Relaxed structures: Ga2AlN3

A uniaxial stress strained Ga2AlN3 along [11-20]. Positive strain is tensile. Indices refer to the conventional cell of the ordered crystal (P3m1). On the cubic axes of the simpler crystal in which Al and Ga aren't told apart, [11-20] is of the type <110>. The atoms and the rest of the lattice relaxed, so that the only stress is the imposed one.

Ga2AlN3 (P3m1), relaxed in r2SCAN+D3(BJ) (GPAW):
{"group": "P3m1", "cell": {"a": 3.164, "c": 7.754}, "sites": [["Al", "1a", 0, 0, 0.667], ["Ga", "1b", "1/3", "2/3", 0.9965], ["Ga", "1c", "2/3", "1/3", 0.3361], ["N", "1a", 0, 0, 0.4248], ["N", "1b", "1/3", "2/3", 0.7419], ["N", "1c", "2/3", "1/3", 0.0837]]}

Ga2AlN3 (P3m1), relaxed in PW91 (SIESTA):
{"group": "P3m1", "cell": {"a": 3.19, "c": 7.814}, "sites": [["Al", "1a", 0, 0, 0.6671], ["Ga", "1b", "1/3", "2/3", 0.9971], ["Ga", "1c", "2/3", "1/3", 0.336], ["N", "1a", 0, 0, 0.4235], ["N", "1b", "1/3", "2/3", 0.7426], ["N", "1c", "2/3", "1/3", 0.0836]]}

Ga2AlN3 (P3m1), -1.5% uniaxial strain along [11-20], relaxed in LDA (VASP):
{"group": "Cm", "cell": {"a": 5.45, "b": 3.082, "c": 7.677, "beta": 90.56}, "sites": [["Al", "2a", 0.3328, 0, 0.3332], ["Ga", "2a", 0.1657, 0.5, 0.6649], ["Ga", "2a", 0.4993, 0.5, 0.0027], ["N", "2a", 0.0008, 0, 0.2555], ["N", "2a", 0.1675, 0.5, 0.916], ["N", "2a", 0.3339, 0, 0.5776]]}

Ga2AlN3 (P3m1), -1.5% uniaxial strain along [11-20], relaxed in r2SCAN+D3(BJ) (GPAW):
{"group": "Cm", "cell": {"a": 5.511, "b": 3.116, "c": 7.771, "beta": 90.57}, "sites": [["Al", "2a", 0.3328, 0, 0.3332], ["Ga", "2a", 0.1658, 0.5, 0.6643], ["Ga", "2a", 0.4993, 0.5, 0.0039], ["N", "2a", 0.0007, 0, 0.2578], ["N", "2a", 0.1675, 0.5, 0.9159], ["N", "2a", 0.3339, 0, 0.5748]]}

Ga2AlN3 (P3m1), -1.5% uniaxial strain along [11-20], relaxed in PW91 (SIESTA):
{"group": "Cm", "cell": {"a": 5.555, "b": 3.142, "c": 7.829, "beta": 90.55}, "sites": [["Al", "2a", 0.3329, 0, 0.3331], ["Ga", "2a", 0.1658, 0.5, 0.6644], ["Ga", "2a", 0.4993, 0.5, 0.0033], ["N", "2a", 0.0008, 0, 0.2571], ["N", "2a", 0.1674, 0.5, 0.9161], ["N", "2a", 0.3338, 0, 0.5761]]}

Ga2AlN3 (P3m1), +1.5% uniaxial strain along [11-20], relaxed in LDA (VASP):
{"group": "Cm", "cell": {"a": 5.389, "b": 3.176, "c": 7.646, "beta": 90.59}, "sites": [["Al", "2a", 0.1661, 0.5, 0.3327], ["Ga", "2a", 0.3324, 0, 0.6642], ["Ga", "2a", 0.4994, 0.5, 0.0019], ["N", "2a", 0.0008, 0, 0.2561], ["N", "2a", 0.1672, 0.5, 0.5784], ["N", "2a", 0.3341, 0, 0.9167]]}

Ga2AlN3 (P3m1), +1.5% uniaxial strain along [11-20], relaxed in r2SCAN+D3(BJ) (GPAW):
{"group": "Cm", "cell": {"a": 5.447, "b": 3.211, "c": 7.737, "beta": 90.6}, "sites": [["Al", "2a", 0.1662, 0.5, 0.3327], ["Ga", "2a", 0.3324, 0, 0.6636], ["Ga", "2a", 0.4993, 0.5, 0.0031], ["N", "2a", 0.0007, 0, 0.2584], ["N", "2a", 0.1672, 0.5, 0.5756], ["N", "2a", 0.3342, 0, 0.9167]]}

Ga2AlN3 (P3m1), +1.5% uniaxial strain along [11-20], relaxed in PW91 (SIESTA):
{"group": "Cm", "cell": {"a": 5.496, "b": 3.238, "c": 7.8, "beta": 90.58}, "sites": [["Al", "2a", 0.1662, 0.5, 0.3326], ["Ga", "2a", 0.3325, 0, 0.6637], ["Ga", "2a", 0.4994, 0.5, 0.0025], ["N", "2a", 0.0008, 0, 0.2577], ["N", "2a", 0.1671, 0.5, 0.5768], ["N", "2a", 0.334, 0, 0.9167]]}

Ga2AlN3 (P3m1), +3% uniaxial strain along [11-20], relaxed in LDA (VASP):
{"group": "Cm", "cell": {"a": 5.357, "b": 3.223, "c": 7.63, "beta": 91.22}, "sites": [["Al", "2a", 0.1655, 0.5, 0.3324], ["Ga", "2a", 0.3316, 0, 0.6639], ["Ga", "2a", 0.4988, 0.5, 0.0016], ["N", "2a", 0.0015, 0, 0.2564], ["N", "2a", 0.1676, 0.5, 0.5787], ["N", "2a", 0.335, 0, 0.917]]}

Ga2AlN3 (P3m1), +3% uniaxial strain along [11-20], relaxed in r2SCAN+D3(BJ) (GPAW):
{"group": "Cm", "cell": {"a": 5.414, "b": 3.258, "c": 7.72, "beta": 91.24}, "sites": [["Al", "2a", 0.1658, 0.5, 0.3325], ["Ga", "2a", 0.3315, 0, 0.6632], ["Ga", "2a", 0.4986, 0.5, 0.0026], ["N", "2a", 0.0014, 0, 0.2586], ["N", "2a", 0.1677, 0.5, 0.576], ["N", "2a", 0.335, 0, 0.917]]}

Ga2AlN3 (P3m1), +3% uniaxial strain along [11-20], relaxed in PW91 (SIESTA):
{"group": "Cm", "cell": {"a": 5.466, "b": 3.286, "c": 7.785, "beta": 91.18}, "sites": [["Al", "2a", 0.1658, 0.5, 0.3324], ["Ga", "2a", 0.3317, 0, 0.6633], ["Ga", "2a", 0.4989, 0.5, 0.0022], ["N", "2a", 0.0015, 0, 0.2579], ["N", "2a", 0.1674, 0.5, 0.5771], ["N", "2a", 0.3348, 0, 0.917]]}

Ga2AlN3 (P3m1), +3% uniaxial strain along [11-20], other dimensions held, relaxed in LDA (VASP):
{"group": "Cm", "cell": {"a": 5.42, "b": 3.223, "c": 7.661, "beta": 90.0}, "sites": [["Al", "2a", 0.1658, 0.5, 0.6676], ["Ga", "2a", 0.3315, 0, 0.3362], ["Ga", "2a", 0.4986, 0.5, 0.9985], ["N", "2a", 0.0016, 0, 0.7436], ["N", "2a", 0.1677, 0.5, 0.4212], ["N", "2a", 0.3348, 0, 0.0829]]}

Ga2AlN3 (P3m1), +3% uniaxial strain along [11-20], other dimensions held, relaxed in r2SCAN+D3(BJ) (GPAW):
{"group": "Cm", "cell": {"a": 5.479, "b": 3.258, "c": 7.754, "beta": 90.0}, "sites": [["Al", "2a", 0.1661, 0.5, 0.6674], ["Ga", "2a", 0.3312, 0, 0.3368], ["Ga", "2a", 0.4984, 0.5, 0.9975], ["N", "2a", 0.0016, 0, 0.7415], ["N", "2a", 0.1677, 0.5, 0.4238], ["N", "2a", 0.335, 0, 0.083]]}

Ga2AlN3 (P3m1), +3% uniaxial strain along [11-20], other dimensions held, relaxed in PW91 (SIESTA):
{"group": "Cm", "cell": {"a": 5.526, "b": 3.286, "c": 7.814, "beta": 90.0}, "sites": [["Al", "2a", 0.166, 0.5, 0.6675], ["Ga", "2a", 0.3313, 0, 0.3368], ["Ga", "2a", 0.4989, 0.5, 0.9978], ["N", "2a", 0.0016, 0, 0.742], ["N", "2a", 0.1673, 0.5, 0.4229], ["N", "2a", 0.3349, 0, 0.083]]}
